Relaxed structures: InGaAl2N4

One point defect at a time was put into InGaAl2N4: In-on-Al antisite; Al-on-In antisite. The perfect cell has 32 atoms. Its lattice was held, and the atoms relaxed.

A neutral In-on-Al antisite in InGaAl2N4 (P-42m), 32-atom cell, relaxed in PBE (VASP):
{"group": "I222", "cell": {"a": 9.185, "b": 9.197, "c": 9.197}, "sites": [["Al", "2b", 0, 0.5, 0.5], ["Al", "2c", 0, 0, 0.5], ["Al", "2d", 0, 0.5, 0], ["Al", "8k", 0.0006, 0.2534, 0.7461], ["Ga", "8k", 0.2463, 0.4998, 0.2462], ["In", "2a", 0, 0, 0], ["In", "8k", 0.2474, 0.2473, 0.5013], ["N", "8k", 0.1092, 0.381, 0.1303], ["N", "8k", 0.1109, 0.1173, 0.3678], ["N", "8k", 0.1125, 0.3844, 0.6301], ["N", "8k", 0.1253, 0.1309, 0.8533]]}

A neutral Al-on-In antisite in InGaAl2N4 (P-42m), 32-atom cell, relaxed in PBE (VASP):
{"group": "I-42m", "cell": {"a": 9.197, "c": 9.185}, "sites": [["Al", "2b", 0, 0, 0.5], ["Al", "16j", 0.0013, 0.2472, 0.2528], ["Ga", "8i", 0.2471, 0.2471, 0.4989], ["In", "2a", 0, 0, 0], ["In", "4c", 0, 0.5, 0], ["N", "8i", 0.1191, 0.1191, 0.6256], ["N", "8i", 0.1336, 0.1336, 0.137], ["N", "16j", 0.1309, 0.3663, 0.86]]}
